Relaxed structures: Hf3SnO8

One point defect at a time was put into Hf3SnO8: O vacancy (3-fold site); O interstitial; Cu interstitial. The perfect cell has 24 atoms. Its lattice was held, and the atoms relaxed.

A neutral O vacancy (3-fold site) in Hf3SnO8 (P-43m), 24-atom cell, relaxed in PBE (VASP):
{"group": "R3m", "cell": {"a": 7.249, "c": 17.756}, "sites": [["Hf", "9b", 0.1714, 0.3429, 0.5807], ["Hf", "9b", 0.174, 0.348, 0.0828], ["O", "3a", 0, 0, 0.371], ["O", "3a", 0, 0, 0.6055], ["O", "3a", 0, 0, 0.8775], ["O", "9b", 0.0061, 0.5031, 0.6254], ["O", "9b", 0.0316, 0.5158, 0.1326], ["O", "9b", 0.0441, 0.5221, 0.8682], ["O", "9b", 0.1947, 0.3895, 0.7221], ["Sn", "3a", 0, 0, 0.2536], ["Sn", "3a", 0, 0, 0.7509]]}

A neutral O interstitial in Hf3SnO8 (P-43m), 24-atom cell, relaxed in PBE (VASP):
25
Lattice="-5.1257 0 5.1257 5.1257 0 5.1257 0 5.1257 -5.1257" pbc="T T T"
Sn -0.154 5.089 -2.767
O 1.042 4.076 -1.386
O -1.525 4.004 -1.215
Hf -0.217 2.644 -0.21
Hf 2.43 5.022 0.052
Hf -2.827 5.075 0.088
O -0.768 0.83 0.569
O -3.993 3.724 1.18
O 1.092 3.757 1.157
O -1.481 3.571 1.307
O 3.672 3.601 1.342
O 1.665 0.97 1.865
Sn -0.361 4.958 2.408
Hf -2.735 2.709 2.74
Hf 2.327 2.693 2.692
O 4.033 1.563 3.304
O -0.814 1.691 3.252
O 1.015 4.068 3.724
O -1.512 3.94 3.929
O -3.492 1.7 4.407
O 1.664 1.664 4.5
Hf -0.151 2.542 5.048
O -1.069 0.884 5.769
O 2.345 0.827 7.046
O 0.963 1.309 6.994

A neutral Cu interstitial in Hf3SnO8 (P-43m), 24-atom cell, relaxed in PBE (VASP):
{"group": "I-4m2", "cell": {"a": 7.249, "c": 10.251}, "sites": [["Cu", "2b", 0, 0, 0.5], ["Hf", "4e", 0, 0, 0.2413], ["Hf", "8g", 0.2416, 0.2416, 0], ["O", "8i", 0, 0.2427, 0.1032], ["O", "8i", 0, 0.2477, 0.8576], ["O", "8i", 0, 0.2486, 0.3519], ["O", "8i", 0, 0.251, 0.6004], ["Sn", "2c", 0, 0.5, 0.25], ["Sn", "2d", 0, 0.5, 0.75]]}
